Trigonal Cd5S2SeTe2 from first principles

Cd5S2SeTe2 was built from Ge5S2SeTe2 (R-3m; itself made from GeTe by substitution) by replacing Ge by Cd.

Method
VASP relaxed the cell in r2SCAN, with PBE PAW potentials (S, Se, Cd, Te), a 500 eV cutoff, Gaussian smearing of 0.1 eV. A copy was also relaxed with PBEsol (VASP) and the machine-learned potential PET-MAD-S 1.6.

Computing times, on virtual CPUs of a shared AMD EPYC server
Method | k-points | One run
r2SCAN (VASP) | 9×9×9 | 4.6 min on 12 CPUs
PBEsol (VASP) | 9×9×9 | 3.5 min on 6 CPUs
HSE06 (VASP) | 5×5×5 | 1.8 h on 16 CPUs
PET-MAD-S 1.6 | n/a | under 1 s on 1 CPU
One run is the wall time to compute the 10-atom cell from scratch, at fixed geometry with those k-points, plus any analysis of its bands, orbitals and charges, which differs between methods.

A machine-learned potential finds that this structure, once disturbed, distorts and gains at least 29 meV per atom. The formation energy's elemental references include the S8 molecule. The density of states is a broadened average over interpolated bands, and can be 20% or more from the value at the Fermi level itself.

Structure
Trigonal, R-3m (No. 166, hexagonal axes), with a = 4.063 Å, c = 50.285 Å
S 6c (0, 0, 0.1967)
Cd 6c (0, 0, 0.3009), 6c (0, 0, 0.1067), 3b (0, 0, 1/2)
Se 3a (0, 0, 0)
Te 6c (0, 0, 0.4028)

Properties
Formation energy (eV/atom): r2SCAN gives −0.530, PBEsol gives −0.378, PET-MAD-S 1.6 gives −0.560
Volume per atom (Å³): r2SCAN gives 23.96, PBEsol gives 23.14, PET-MAD-S 1.6 gives 23.75
Bulk modulus (GPa): PET-MAD-S 1.6 gives 63
Density of states at E_F (states/eV per atom): r2SCAN gives 0.17, PBEsol gives 0.23

It has no band gap in r2SCAN, and the states at the Fermi level are mainly Te p.

Stability
At 0 K, PET-MAD-S 1.6 finds no imaginary vibration in a supercell of 40 atoms.